Crystal record: ScInTe3 (P21/m)

This crystal was modelled from YInSe3 (P21/m) by replacing Y by Sc, then replacing Se by Te.

Our DFT code relaxed the cell in r2SCAN, with our DFT code's soft PAW datasets, plane waves to 500 eV, Gaussian smearing of 0.02 eV. That geometry also served for the hybrid HSE06 (our DFT code). A copy was also relaxed with PBEsol (our DFT code).

Computing times, on virtual CPUs of a shared AMD EPYC server
Method | k-points | One run
r2SCAN (our DFT code) | 4×6×3 | 71 s on 1 CPU
PBEsol (our DFT code) | 4×6×3 | 58 s on 1 CPU
r2SCAN+D3(BJ)+SOC (our DFT code) | 4×6×3 | 48 s on 4 CPUs
HSE06 (our DFT code) | 2×3×2 | 61 s on 1 CPU
DD-r2SCANH (our DFT code) | 2×3×2 | 65 s on 2 CPUs
One run is the wall time to compute the 10-atom cell from scratch, at fixed geometry with those k-points, plus any analysis of its bands, orbitals and charges, which differs between methods. One run of DD-r2SCANH (our DFT code) leaves out the run for its permittivity.

Spin-orbit coupling is left out of the properties listed below, though the crystal holds Te.

Property | r2SCAN | HSE06 | PBEsol
Band gap (eV) | 0.86 | 1.27 | 0.31
Formation energy (eV/atom) | −0.948 | n/a | −0.733
Volume per atom (Å³) | 34.70 | n/a | 32.55
Bulk modulus (GPa) | n/a | n/a | 27
Harmonic-mean electron mass (m_e) | n/a | n/a | 0.501
Harmonic-mean hole mass (m_e) | 0.36 | n/a | 0.27

In r2SCAN the valence edge is mainly Te p; the conduction edge is mainly Sc d, In s and Te p. Local-orbital WC in the program SIESTA has no result, as it relaxes the parent to another structure. TASK in the program GPAW has no result, as it didn't converge within the allowed steps.

At 0 K, r2SCAN finds a vibration that is very soft or unstable, though PBEsol finds no imaginary vibration at the zone centre.

The crystal is monoclinic (P21/m). Its primitive cell in fractional coordinates:
a, b, c = 7.41, 4.311, 11.318 Å; α, β, γ = 90°, 106.29°, 90°
Te 0.9874 0.75 0.66
Te 0.0126 0.25 0.34
Te 0.527 0.75 0.37
Te 0.473 0.25 0.63
Te 0.7626 0.75 0.0163
Te 0.2374 0.25 0.9837
Sc 0.2117 0.75 0.4923
Sc 0.7883 0.25 0.5077
In 0.4478 0.75 0.1185
In 0.5522 0.25 0.8815